CdSbP (R3m)

This crystal was modelled from HgAsP (Cm) by replacing As by Sb, then replacing Hg by Cd.

Method
The geometry is from PBEsol (our DFT code, 420 eV cutoff) under symmetry constraints.

Computing times, on virtual CPUs of a shared Intel Xeon server
Method | k-points | One run
PBEsol (our DFT code) | 11×11×11 | 51 s on 1 CPU
TASK (VASP) | 11×11×11 | not given
HSE06 (VASP) | 6×6×6 | not given
RPA@r2SCAN (VASP) | n/a | not given
One run is the wall time to compute the 3-atom cell from scratch, at fixed geometry with those k-points, plus any analysis of its bands, orbitals and charges, which differs between methods. The RPA's time for a cell covers about twenty starts of its program, on the primitive cell and several k-meshes, which count as one run.

PBEsol: This metal's shear constants change too much with the k-mesh or smearing to give. The formation energy's elemental references include orthorhombic P. The Fermi velocity is from interpolated bands, which at times puts it 10 to 20% too low. The density of states is a broadened average over interpolated bands, and can be 20% or more from the value at the Fermi level itself.

Structure
data_CdSbP
_symmetry_space_group_name_H-M 'R3m'
_symmetry_Int_Tables_number 160
_cell_length_a 3.756
_cell_length_b 3.756
_cell_length_c 16.717
_cell_angle_alpha 90
_cell_angle_beta 90
_cell_angle_gamma 120
loop_
_atom_site_label
_atom_site_fract_x
_atom_site_fract_y
_atom_site_fract_z
P1 0 0 0.5704
Sb1 0 0 0.8084
Cd1 0 0 0.0107

Properties
Property | PBEsol
Formation energy (eV/atom) | 0.144
Volume per atom (Å³) | 22.69
Bulk modulus (GPa) | 55
Density of states at E_F (states/eV per atom) | 0.36
Highest phonon at Γ (cm⁻¹) | 249
Mean Fermi velocity (10⁵ m/s) | 8.6

It has no band gap in PBEsol. r2SCAN in our DFT code has no result, as it relaxes the parent to another structure. r2SCAN-L in the program VASP has no result, as it relaxes the parent to another structure.

Stability
At 0 K, PBEsol finds no imaginary vibration at the zone centre. In PBEsol it is unstable against its elements. The RPA's numerical error is about 5 meV per atom in a crystal with a clear gap and 15 in one without, or at times three times that, so it doesn't resolve smaller differences. In RPA@r2SCAN (VASP), at the PBEsol geometry and so with some strain energy, this crystal's formation energy from the elements is 0.178 eV/atom.